Relaxed structures: Zn3PAs

Hydrostatic pressure was applied to Zn3PAs. The atoms and the lattice relaxed at each pressure.

Zn3PAs (Cmme), at 4 GPa, relaxed in r2SCAN (VASP):
{"group": "Cmme", "cell": {"a": 7.872, "b": 8.104, "c": 5.678}, "sites": [["As", "4e", 0.25, 0.25, 0], ["P", "4d", 0, 0, 0.5], ["Zn", "4g", 0, 0.25, 0.2733], ["Zn", "8l", 0.25, 0, 0.2526]]}

Zn3PAs (Cmme), at 4 GPa, relaxed in PBEsol (GPAW):
{"group": "Cmme", "cell": {"a": 7.715, "b": 8.133, "c": 5.693}, "sites": [["As", "4e", 0.25, 0.25, 0], ["P", "4d", 0, 0, 0.5], ["Zn", "4g", 0, 0.25, 0.2829], ["Zn", "8l", 0.25, 0, 0.2493]]}

Zn3PAs (Cmme), at 8 GPa, relaxed in r2SCAN (VASP):
{"group": "Cmme", "cell": {"a": 7.764, "b": 8.011, "c": 5.6}, "sites": [["As", "4e", 0.25, 0.25, 0], ["P", "4d", 0, 0, 0.5], ["Zn", "4g", 0, 0.25, 0.2737], ["Zn", "8l", 0.25, 0, 0.2519]]}

Zn3PAs (Cmme), at 8 GPa, relaxed in PBEsol (GPAW):
{"group": "Cmme", "cell": {"a": 7.584, "b": 8.058, "c": 5.617}, "sites": [["As", "4e", 0.25, 0.25, 0], ["P", "4d", 0, 0, 0.5], ["Zn", "4g", 0, 0.25, 0.2857], ["Zn", "8l", 0.25, 0, 0.2477]]}

Zn3PAs (Cmme), at 16 GPa, relaxed in r2SCAN (VASP):
{"group": "Cmme", "cell": {"a": 7.578, "b": 7.888, "c": 5.469}, "sites": [["As", "4e", 0.25, 0.25, 0], ["P", "4d", 0, 0, 0.5], ["Zn", "4g", 0, 0.25, 0.2778], ["Zn", "8l", 0.25, 0, 0.2504]]}
